Relaxed structures: Cd

In pure Cd, every Cd atom was replaced by Zn or Ag. Each began in the structure of Cd, and the atoms and the lattice relaxed within its symmetry.

Cd (P63/mmc), relaxed in WC (Quantum ESPRESSO):
{"group": "P6_3/mmc", "cell": {"a": 2.94, "c": 5.642}, "sites": [["Cd", "2c", "1/3", "2/3", 0.25]]}

Cd (P63/mmc), relaxed in MS2 (GPAW):
{"group": "P6_3/mmc", "cell": {"a": 2.936, "c": 5.602}, "sites": [["Cd", "2c", "1/3", "2/3", 0.25]]}

Zn (P63/mmc), relaxed in r2SCAN (VASP):
{"group": "P6_3/mmc", "cell": {"a": 2.591, "c": 5.035}, "sites": [["Zn", "2c", "1/3", "2/3", 0.25]]}

Zn (P63/mmc), relaxed in WC (Quantum ESPRESSO):
{"group": "P6_3/mmc", "cell": {"a": 2.576, "c": 5.033}, "sites": [["Zn", "2c", "1/3", "2/3", 0.25]]}

Zn (P63/mmc), relaxed in MS2 (GPAW):
{"group": "P6_3/mmc", "cell": {"a": 2.579, "c": 4.909}, "sites": [["Zn", "2c", "1/3", "2/3", 0.25]]}

Zn (P63/mmc), relaxed in PBE (SIESTA):
{"group": "P6_3/mmc", "cell": {"a": 2.639, "c": 4.833}, "sites": [["Zn", "2c", "1/3", "2/3", 0.25]]}

Ag (P63/mmc), relaxed in MS2 (GPAW):
{"group": "P6_3/mmc", "cell": {"a": 2.859, "c": 4.735}, "sites": [["Ag", "2c", "1/3", "2/3", 0.25]]}
